Relaxed structures: CrPCl

A uniaxial stress strained a sheet of CrPCl in its plane, at right angles to a shortest lattice vector. Positive strain is tensile. The atoms and the rest of the lattice relaxed, so that the only stress is the imposed one.

A sheet of CrPCl, spin-polarized, relaxed in PBEsol (Quantum ESPRESSO):
3
Lattice="2.9837 -1.7226 0 0 3.4452 0 0 0 15.6448" pbc="T T F"
P 1.989 0 6.534
Cr 0 0 7.568
Cl 0.995 1.723 9.109

A sheet of CrPCl, +1% uniaxial strain in its plane, at right angles to a shortest lattice vector, spin-polarized, relaxed in PBEsol (Quantum ESPRESSO):
3
Lattice="3.0136 -1.7185 0 0 3.437 0 0 0 15.6448" pbc="T T F"
P 2.002 0 6.541
Cr 0.004 0 7.567
Cl 1.008 1.719 9.104

A sheet of CrPCl, +2% uniaxial strain in its plane, at right angles to a shortest lattice vector, spin-polarized, relaxed in PBEsol (Quantum ESPRESSO):
3
Lattice="3.0435 -1.7128 0 0 3.4255 0 0 0 15.6448" pbc="T T F"
P 2.013 0 6.547
Cr 0.002 0 7.566
Cl 1.028 1.713 9.099

A sheet of CrPCl, +3% uniaxial strain in its plane, at right angles to a shortest lattice vector, spin-polarized, relaxed in PBEsol (Quantum ESPRESSO):
3
Lattice="3.0733 -1.7082 0 0 3.4164 0 0 0 15.6448" pbc="T T F"
P 2.027 0 6.553
Cr 0.003 0 7.565
Cl 1.043 1.708 9.093

A sheet of CrPCl, +3% uniaxial strain in its plane, at right angles to a shortest lattice vector, other dimensions held, spin-polarized, relaxed in PBEsol (Quantum ESPRESSO):
3
Lattice="3.0733 -1.7227 0 0 3.4454 0 0 0 15.6448" pbc="T T F"
P 2.032 0 6.561
Cr 0.003 0 7.564
Cl 1.038 1.723 9.086
